Computed properties of Sc8Si4Te3Se (R-3m)

Sc8Si4Te3Se was built from Sc2SiTe (R-3m) by replacing 25% of the Te by Se in an ordered pattern.

Method
r2SCAN: meta-GGA DFT (our DFT code), gave the structure
PBEsol: plane-wave DFT (our DFT code), relaxed for itself
PET-OMat-S: machine-learned potential, relaxed for itself

Computing times, on virtual CPUs of a shared AMD EPYC server
Method | k-points | One run
r2SCAN (our DFT code) | 5×5×5 | 97 s on 1 CPU
r2SCAN (VASP) | 5×5×5 | not given
PBEsol (our DFT code) | 5×5×5 | 50 s on 1 CPU
r2SCAN+SOC (our DFT code) | 5×5×5 | 87 s on 4 CPUs
HSE06 (our DFT code) | 5×5×5 | 76 s on 8 CPUs
PET-OMat-S | n/a | under 1 s on 1 CPU
One run is the wall time to compute the 16-atom cell from scratch, at fixed geometry with those k-points, plus any analysis of its bands, orbitals and charges, which differs between methods.

Properties
Property | r2SCAN | PBEsol | PET-OMat-S
Formation energy (eV/atom) | −1.141 | −1.032 | −0.988
Volume per atom (Å³) | 22.57 | 21.59 | 22.57
Bulk modulus (GPa) | n/a | 76 | 68
Shear modulus (GPa) | n/a | 41 | 39
Debye temperature from elasticity (K) | n/a | 361 | 351

It has no band gap in r2SCAN.

Stability
At 0 K, PBEsol finds no imaginary vibration at the zone centre. Its r2SCAN energy of mixing from Sc2SiTe and Sc2SiSe in the R-3m structure is +12 meV/atom.

Structure
{"space_group": "R-3m (No. 166, hexagonal axes)", "abc_angstrom": [7.923, 7.923, 19.923], "angles": [90, 90, 120], "sites": [["Si", "9e", 0, 0.5, 0], ["Si", "3a", 0, 0, 0], ["Sc", "18h", 0.1701, 0.3402, 0.0741], ["Sc", "6c", 0, 0, 0.261], ["Se", "3b", 0, 0, 0.5], ["Te", "9d", 0, 0.5, 0.5]]}